Relaxed structures: ScZnAlO4

In strained ScZnAlO4, one Zn atom in 4 was replaced by Li, Cu or In. All runs used one cell of 28 atoms, in which the atoms and the lattice normal to the strained plane relaxed.

Li substituting for Zn in ScZnAlO4 (R3m), under -3% of biaxial strain in the (0001) plane (on the ordered crystal's own axes), 1 in 4, spin-polarized, relaxed in PBEsol:
{"group": "R3m", "cell": {"a": 6.235, "c": 25.749}, "sites": [["Al", "3a", 0, 0, 0.2839], ["Al", "9b", 0.1667, 0.3334, 0.62], ["Li", "3a", 0, 0, 0.7219], ["O", "3a", 0, 0, 0.2114], ["O", "3a", 0, 0, 0.3603], ["O", "3a", 0, 0, 0.6195], ["O", "3a", 0, 0, 0.7976], ["O", "9b", 0.0007, 0.5004, 0.2127], ["O", "9b", 0.1673, 0.3345, 0.6936], ["O", "9b", 0.1673, 0.3347, 0.9523], ["O", "9b", 0.1677, 0.3354, 0.1297], ["Sc", "3a", 0, 0, 0.5057], ["Sc", "9b", 0.0035, 0.5017, 0.5037], ["Zn", "9b", 0.0025, 0.5013, 0.7213]]}

Cu substituting for Zn in ScZnAlO4 (R3m), under -3% of biaxial strain in the (0001) plane (on the ordered crystal's own axes), 1 in 4, spin-polarized, relaxed in PBEsol:
{"group": "R3m", "cell": {"a": 6.235, "c": 25.914}, "sites": [["Al", "3a", 0, 0, 0.2859], ["Al", "9b", 0.0007, 0.5004, 0.2856], ["Cu", "3a", 0, 0, 0.7234], ["O", "3a", 0, 0, 0.2123], ["O", "3a", 0, 0, 0.3596], ["O", "3a", 0, 0, 0.6181], ["O", "3a", 0, 0, 0.7982], ["O", "9b", 0.0002, 0.5001, 0.7967], ["O", "9b", 0.0003, 0.5002, 0.6184], ["O", "9b", 0.0008, 0.5004, 0.2121], ["O", "9b", 0.0021, 0.5011, 0.3596], ["Sc", "3a", 0, 0, 0.5048], ["Sc", "9b", 0.0004, 0.5002, 0.505], ["Zn", "9b", 0.1667, 0.3334, 0.0552]]}

In substituting for Zn in ScZnAlO4 (R3m), under -3% of biaxial strain in the (0001) plane (on the ordered crystal's own axes), 1 in 4, spin-polarized, relaxed in PBEsol:
{"group": "R3m", "cell": {"a": 6.235, "c": 26.472}, "sites": [["Al", "3a", 0, 0, 0.2862], ["Al", "9b", 0.1673, 0.3346, 0.6175], ["In", "3a", 0, 0, 0.7224], ["O", "3a", 0, 0, 0.213], ["O", "3a", 0, 0, 0.3584], ["O", "3a", 0, 0, 0.621], ["O", "3a", 0, 0, 0.8032], ["O", "9b", 0.0053, 0.5026, 0.7976], ["O", "9b", 0.0099, 0.5049, 0.2124], ["O", "9b", 0.1673, 0.3345, 0.949], ["O", "9b", 0.1768, 0.3536, 0.6899], ["Sc", "3a", 0, 0, 0.5019], ["Sc", "9b", 0.1677, 0.3354, 0.8415], ["Zn", "9b", 0.1677, 0.3353, 0.0567]]}
